Relaxed structures: GaAl6N7

Biaxial strain was applied to GaAl6N7 in the (0001) plane. Positive strain is tensile. Indices refer to the conventional cell of the ordered crystal (R3m). On the cubic axes of the simpler crystal in which Al and Ga aren't told apart, (0001) is of the type {111}. The atoms and the rest of the lattice relaxed, so that the only stress is the imposed one.

GaAl6N7 (R3m), -1% biaxial strain in the (0001) plane, relaxed in PBEsol (VASP):
{"group": "R3m", "cell": {"a": 3.077, "c": 53.488}, "sites": [["Al", "3a", 0, 0, 0.0007], ["Al", "3a", 0, 0, 0.1428], ["Al", "3a", 0, 0, 0.4288], ["Al", "3a", 0, 0, 0.5708], ["Al", "3a", 0, 0, 0.7148], ["Al", "3a", 0, 0, 0.8568], ["Ga", "3a", 0, 0, 0.2859], ["N", "3a", 0, 0, 0.0361], ["N", "3a", 0, 0, 0.1782], ["N", "3a", 0, 0, 0.3224], ["N", "3a", 0, 0, 0.4642], ["N", "3a", 0, 0, 0.606], ["N", "3a", 0, 0, 0.7502], ["N", "3a", 0, 0, 0.8922]]}

GaAl6N7 (R3m), -0.5% biaxial strain in the (0001) plane, relaxed in PBEsol (VASP):
{"group": "R3m", "cell": {"a": 3.092, "c": 53.385}, "sites": [["Al", "3a", 0, 0, 0.0007], ["Al", "3a", 0, 0, 0.1428], ["Al", "3a", 0, 0, 0.4287], ["Al", "3a", 0, 0, 0.5708], ["Al", "3a", 0, 0, 0.7147], ["Al", "3a", 0, 0, 0.8568], ["Ga", "3a", 0, 0, 0.2859], ["N", "3a", 0, 0, 0.0362], ["N", "3a", 0, 0, 0.1783], ["N", "3a", 0, 0, 0.3224], ["N", "3a", 0, 0, 0.4642], ["N", "3a", 0, 0, 0.6061], ["N", "3a", 0, 0, 0.7502], ["N", "3a", 0, 0, 0.8923]]}

GaAl6N7 (R3m), +0.5% biaxial strain in the (0001) plane, relaxed in PBEsol (VASP):
{"group": "R3m", "cell": {"a": 3.123, "c": 53.182}, "sites": [["Al", "3a", 0, 0, 0.1433], ["Al", "3a", 0, 0, 0.2854], ["Al", "3a", 0, 0, 0.4293], ["Al", "3a", 0, 0, 0.5713], ["Al", "3a", 0, 0, 0.8573], ["Al", "3a", 0, 0, 0.9994], ["Ga", "3a", 0, 0, 0.7143], ["N", "3a", 0, 0, 0.1076], ["N", "3a", 0, 0, 0.2497], ["N", "3a", 0, 0, 0.3938], ["N", "3a", 0, 0, 0.5357], ["N", "3a", 0, 0, 0.6775], ["N", "3a", 0, 0, 0.8216], ["N", "3a", 0, 0, 0.9637]]}

GaAl6N7 (R3m), +1% biaxial strain in the (0001) plane, relaxed in PBEsol (VASP):
{"group": "R3m", "cell": {"a": 3.139, "c": 53.082}, "sites": [["Al", "3a", 0, 0, 0.1433], ["Al", "3a", 0, 0, 0.2854], ["Al", "3a", 0, 0, 0.4294], ["Al", "3a", 0, 0, 0.5714], ["Al", "3a", 0, 0, 0.8574], ["Al", "3a", 0, 0, 0.9995], ["Ga", "3a", 0, 0, 0.7143], ["N", "3a", 0, 0, 0.1075], ["N", "3a", 0, 0, 0.2497], ["N", "3a", 0, 0, 0.3938], ["N", "3a", 0, 0, 0.5356], ["N", "3a", 0, 0, 0.6775], ["N", "3a", 0, 0, 0.8216], ["N", "3a", 0, 0, 0.9637]]}

GaAl6N7 (R3m), +1% biaxial strain in the (0001) plane, other dimensions held, relaxed in PBEsol (VASP):
{"group": "R3m", "cell": {"a": 3.139, "c": 53.283}, "sites": [["Al", "3a", 0, 0, 0.1433], ["Al", "3a", 0, 0, 0.2854], ["Al", "3a", 0, 0, 0.4293], ["Al", "3a", 0, 0, 0.5714], ["Al", "3a", 0, 0, 0.8573], ["Al", "3a", 0, 0, 0.9995], ["Ga", "3a", 0, 0, 0.7143], ["N", "3a", 0, 0, 0.1076], ["N", "3a", 0, 0, 0.2497], ["N", "3a", 0, 0, 0.3938], ["N", "3a", 0, 0, 0.5356], ["N", "3a", 0, 0, 0.6775], ["N", "3a", 0, 0, 0.8216], ["N", "3a", 0, 0, 0.9637]]}
